Relaxed structures: GaAlN2

In GaAlN2, every N atom was replaced by P, As or Sb. Each began in the structure of GaAlN2, and the atoms and the lattice relaxed within its symmetry.

GaAlN2 (P3m1), relaxed in PBEsol (VASP):
{"group": "P3m1", "cell": {"a": 3.147, "c": 15.267}, "sites": [["Al", "1a", 0, 0, 0.1691], ["Al", "1a", 0, 0, 0.4943], ["Al", "1c", "2/3", "1/3", 0.3318], ["Ga", "1a", 0, 0, 0.8321], ["Ga", "1c", "2/3", "1/3", 0.0028], ["Ga", "1c", "2/3", "1/3", 0.6617], ["N", "1a", 0, 0, 0.2935], ["N", "1a", 0, 0, 0.6187], ["N", "1a", 0, 0, 0.9604], ["N", "1c", "2/3", "1/3", 0.1314], ["N", "1c", "2/3", "1/3", 0.4561], ["N", "1c", "2/3", "1/3", 0.7899]]}

GaAlP2 (P3m1), relaxed in PBEsol (VASP):
{"group": "P3m1", "cell": {"a": 3.847, "c": 18.994}, "sites": [["Al", "1a", 0, 0, 0.1654], ["Al", "1a", 0, 0, 0.4999], ["Al", "1c", "2/3", "1/3", 0.3327], ["Ga", "1a", 0, 0, 0.8328], ["Ga", "1c", "2/3", "1/3", 0.6669], ["Ga", "1c", "2/3", "1/3", 0.9989], ["P", "1a", 0, 0, 0.2905], ["P", "1a", 0, 0, 0.6249], ["P", "1a", 0, 0, 0.9573], ["P", "1c", "2/3", "1/3", 0.1235], ["P", "1c", "2/3", "1/3", 0.4577], ["P", "1c", "2/3", "1/3", 0.7913]]}

GaAlAs2 (P3m1), relaxed in PBEsol (VASP):
{"group": "P3m1", "cell": {"a": 4.0, "c": 19.756}, "sites": [["Al", "1a", 0, 0, 0.1657], ["Al", "1a", 0, 0, 0.4995], ["Al", "1c", "2/3", "1/3", 0.3327], ["As", "1a", 0, 0, 0.2906], ["As", "1a", 0, 0, 0.6245], ["As", "1a", 0, 0, 0.9575], ["As", "1c", "2/3", "1/3", 0.1239], ["As", "1c", "2/3", "1/3", 0.4575], ["As", "1c", "2/3", "1/3", 0.7912], ["Ga", "1a", 0, 0, 0.8329], ["Ga", "1c", "2/3", "1/3", 0.6666], ["Ga", "1c", "2/3", "1/3", 0.9993]]}

GaAlSb2 (P3m1), relaxed in PBEsol (VASP):
{"group": "P3m1", "cell": {"a": 4.328, "c": 21.405}, "sites": [["Al", "1a", 0, 0, 0.165], ["Al", "1a", 0, 0, 0.5005], ["Al", "1c", "2/3", "1/3", 0.3329], ["Ga", "1a", 0, 0, 0.8328], ["Ga", "1c", "2/3", "1/3", 0.6674], ["Ga", "1c", "2/3", "1/3", 0.9984], ["Sb", "1a", 0, 0, 0.2902], ["Sb", "1a", 0, 0, 0.6257], ["Sb", "1a", 0, 0, 0.957], ["Sb", "1c", "2/3", "1/3", 0.1226], ["Sb", "1c", "2/3", "1/3", 0.4579], ["Sb", "1c", "2/3", "1/3", 0.7915]]}
